Relaxed structures: BaAg5Zn2

Films of BaAg5Zn2 with (010) faces were cut to different thicknesses. Each has the bulk's composition, and bare surfaces. Indices refer to the conventional cell of the ordered crystal (Immm). The in-plane lattice was held at the bulk's, and all atoms relaxed.

The (010) surface of BaAg5Zn2 (Immm), 3.8 Å film, relaxed in r2SCAN:
8
Lattice="4.3011 0 0 0 10.3224 0 0 0 15.8081" pbc="T T F"
Ag 2.151 1.438 6.556
Ag 2.151 8.885 6.556
Ag 0 0 7.904
Zn 0 2.548 7.904
Ba 2.151 5.161 7.904
Zn 0 7.775 7.904
Ag 2.151 1.438 9.252
Ag 2.151 8.885 9.252

The (010) surface of BaAg5Zn2 (Immm), 3.8 Å film, relaxed in PBEsol:
8
Lattice="4.1861 0 0 0 10.1815 0 0 0 15.8081" pbc="T T F"
Ag 2.093 1.426 6.559
Ag 2.093 8.756 6.559
Ag 0 0 7.904
Zn 0 2.528 7.904
Ba 2.093 5.091 7.904
Zn 0 7.653 7.904
Ag 2.093 1.426 9.25
Ag 2.093 8.756 9.25

The (010) surface of BaAg5Zn2 (Immm), 7.6 Å film, relaxed in r2SCAN:
16
Lattice="4.3011 0 0 0 10.3224 0 0 0 19.6012" pbc="T T F"
Ag 2.151 1.409 6.75
Ag 2.151 8.913 6.75
Zn 0 2.551 7.74
Ba 2.151 5.161 7.684
Zn 0 7.771 7.74
Ag 0 0 8.146
Ag 2.151 1.531 9.505
Ag 2.151 8.791 9.505
Ag 0 3.63 10.096
Ag 0 6.692 10.096
Ag 2.151 5.161 11.455
Ba 0 0 11.918
Zn 2.151 2.61 11.861
Zn 2.151 7.712 11.861
Ag 0 3.752 12.851
Ag 0 6.571 12.851

The (010) surface of BaAg5Zn2 (Immm), 7.6 Å film, relaxed in PBEsol:
16
Lattice="4.1861 0 0 0 10.1815 0 0 0 19.6012" pbc="T T F"
Ag 2.093 1.392 6.707
Ag 2.093 8.79 6.707
Zn 0 2.529 7.773
Ba 2.093 5.091 7.791
Zn 0 7.652 7.773
Ag 0 0 8.104
Ag 2.093 1.532 9.454
Ag 2.093 8.65 9.454
Ag 0 3.559 10.147
Ag 0 6.623 10.147
Ag 2.093 5.091 11.497
Ba 0 0 11.81
Zn 2.093 2.562 11.829
Zn 2.093 7.62 11.829
Ag 0 3.699 12.894
Ag 0 6.482 12.894
